Zn3HfSnO7 (I4mm)

This crystal was derived from Ca3HfTiO7 (I4mm; itself made from Sr3Ti2O7 by substitution) by replacing Ti by Sn, then replacing Ca by Zn.

VASP relaxed the cell in r2SCAN, with PBE PAW potentials (O, Zn, Sn_d, Hf_pv), a 520 eV cutoff, Gaussian smearing of 0.1 eV. A copy was also relaxed with PBEsol (VASP) and the machine-learned potential MACE-MPA-0.

Computing times, on virtual CPUs of a shared AMD EPYC server
Method | k-points | One run
r2SCAN (VASP) | 8×8×8 | 4.4 min on 8 CPUs
PBEsol (VASP) | 8×8×8 | 4.3 min on 2 CPUs
MS-PBEl (VASP) | 8×8×8 | 6.9 min on 4 CPUs
HSE06 (VASP) | 4×4×4 | 37 min on 16 CPUs
MACE-MPA-0 | n/a | under 1 s on 1 CPU
One run is the wall time to compute the 12-atom cell from scratch, at fixed geometry with those k-points, plus any analysis of its bands, orbitals and charges, which differs between methods.

A machine-learned potential finds that this structure, once disturbed, distorts and gains at least 412 meV per atom. The density of states is a broadened average over interpolated bands, and can be 20% or more from the value at the Fermi level itself.

Method | Formation energy (eV/atom) | Volume per atom (Å³) | Density of states within 0.4 eV of E_F (states/eV per atom)
r2SCAN | −1.686 | 12.71 | 0.29
PBEsol | −1.533 | 12.69 | 0.32
MACE-MPA-0 | −1.629 | 13.06 | n/a

It has no band gap in r2SCAN, and the states at the Fermi level are mainly O p.

At 0 K, MACE-MPA-0 finds it unstable, with imaginary vibration at the zone centre (down to 245i cm⁻¹).

data_Zn3HfSnO7
_symmetry_space_group_name_H-M 'I4mm'
_symmetry_Int_Tables_number 107
_cell_length_a 4.057
_cell_length_b 4.057
_cell_length_c 18.535
_cell_angle_alpha 90
_cell_angle_beta 90
_cell_angle_gamma 90
loop_
_atom_site_label
_atom_site_fract_x
_atom_site_fract_y
_atom_site_fract_z
O1 0 0.5 0.0988
O2 0 0 0.2151
O3 0 0 0.0013
O4 0 0.5 0.3806
O5 0 0 0.7827
Zn1 0 0 0.6885
Zn2 0 0 0.5348
Zn3 0 0 0.3187
Sn1 0 0 0.1099
Hf1 0 0 0.8904